Relaxed structures: KAg2VO4

In KAg2VO4, every Ag atom was replaced by Li or Cu. Each began in the structure of KAg2VO4, and the atoms and the lattice relaxed within its symmetry.

KAg2VO4 (I-42m), relaxed in AM05 (VASP):
{"group": "I-42m", "cell": {"a": 5.782, "c": 7.274}, "sites": [["Ag", "4d", 0, 0.5, 0.25], ["K", "2a", 0, 0, 0], ["O", "8i", 0.1729, 0.1729, 0.3623], ["V", "2b", 0, 0, 0.5]]}

KAg2VO4 (I-42m), relaxed in r2SCAN0 (VASP):
{"group": "I-42m", "cell": {"a": 5.854, "c": 7.123}, "sites": [["Ag", "4d", 0, 0.5, 0.25], ["K", "2a", 0, 0, 0], ["O", "8i", 0.1691, 0.1691, 0.3624], ["V", "2b", 0, 0, 0.5]]}

KLi2VO4 (I-42m), relaxed in PBEsol (our DFT code):
{"group": "I-42m", "cell": {"a": 5.288, "c": 7.056}, "sites": [["K", "2a", 0, 0, 0], ["Li", "4d", 0, 0.5, 0.25], ["O", "8i", 0.185, 0.185, 0.356], ["V", "2b", 0, 0, 0.5]]}

KLi2VO4 (I-42m), relaxed in AM05 (VASP):
{"group": "I-42m", "cell": {"a": 5.319, "c": 7.155}, "sites": [["K", "2a", 0, 0, 0], ["Li", "4d", 0, 0.5, 0.25], ["O", "8i", 0.1842, 0.1842, 0.3578], ["V", "2b", 0, 0, 0.5]]}

KLi2VO4 (I-42m), relaxed in SOGGA11 (VASP) (doubtful: it relaxed to a cell whose proportions differ from the given one's by over 8%):
{"group": "I-42m", "cell": {"a": 5.288, "c": 7.829}, "sites": [["K", "2a", 0, 0, 0], ["Li", "4d", 0, 0.5, 0.25], ["O", "8i", 0.1827, 0.1827, 0.3653], ["V", "2b", 0, 0, 0.5]]}

KLi2VO4 (I-42m), relaxed in r2SCAN+rVV10 (our DFT code):
{"group": "I-42m", "cell": {"a": 5.287, "c": 7.003}, "sites": [["K", "2a", 0, 0, 0], ["Li", "4d", 0, 0.5, 0.25], ["O", "8i", 0.1848, 0.1848, 0.3548], ["V", "2b", 0, 0, 0.5]]}

KLi2VO4 (I-42m), relaxed in r2SCAN0 (VASP):
{"group": "I-42m", "cell": {"a": 5.282, "c": 7.036}, "sites": [["K", "2a", 0, 0, 0], ["Li", "4d", 0, 0.5, 0.25], ["O", "8i", 0.1837, 0.1837, 0.3566], ["V", "2b", 0, 0, 0.5]]}

KCu2VO4 (I-42m), unstable to distortion according to a learned potential, relaxed in PBEsol (our DFT code):
{"group": "I-42m", "cell": {"a": 5.257, "c": 7.167}, "sites": [["Cu", "4d", 0, 0.5, 0.25], ["K", "2a", 0, 0, 0], ["O", "8i", 0.1857, 0.1857, 0.35], ["V", "2b", 0, 0, 0.5]]}

KCu2VO4 (I-42m), unstable to distortion according to a learned potential, relaxed in r2SCAN (our DFT code):
{"group": "I-42m", "cell": {"a": 5.313, "c": 7.145}, "sites": [["Cu", "4d", 0, 0.5, 0.25], ["K", "2a", 0, 0, 0], ["O", "8i", 0.1841, 0.1841, 0.3509], ["V", "2b", 0, 0, 0.5]]}

KCu2VO4 (I-42m), unstable to distortion according to a learned potential, relaxed in AM05 (VASP):
{"group": "I-42m", "cell": {"a": 5.273, "c": 7.247}, "sites": [["Cu", "4d", 0, 0.5, 0.25], ["K", "2a", 0, 0, 0], ["O", "8i", 0.1852, 0.1852, 0.3514], ["V", "2b", 0, 0, 0.5]]}

KCu2VO4 (I-42m), unstable to distortion according to a learned potential, relaxed in SOGGA11 (VASP):
{"group": "I-42m", "cell": {"a": 5.45, "c": 7.432}, "sites": [["Cu", "4d", 0, 0.5, 0.25], ["K", "2a", 0, 0, 0], ["O", "8i", 0.1801, 0.1801, 0.3552], ["V", "2b", 0, 0, 0.5]]}

KCu2VO4 (I-42m), unstable to distortion according to a learned potential, relaxed in r2SCAN+rVV10 (our DFT code):
{"group": "I-42m", "cell": {"a": 5.3, "c": 7.058}, "sites": [["Cu", "4d", 0, 0.5, 0.25], ["K", "2a", 0, 0, 0], ["O", "8i", 0.1846, 0.1846, 0.3493], ["V", "2b", 0, 0, 0.5]]}

KCu2VO4 (I-42m), unstable to distortion according to a learned potential, relaxed in r2SCAN0 (VASP):
{"group": "I-42m", "cell": {"a": 5.355, "c": 7.131}, "sites": [["Cu", "4d", 0, 0.5, 0.25], ["K", "2a", 0, 0, 0], ["O", "8i", 0.1816, 0.1816, 0.3562], ["V", "2b", 0, 0, 0.5]]}
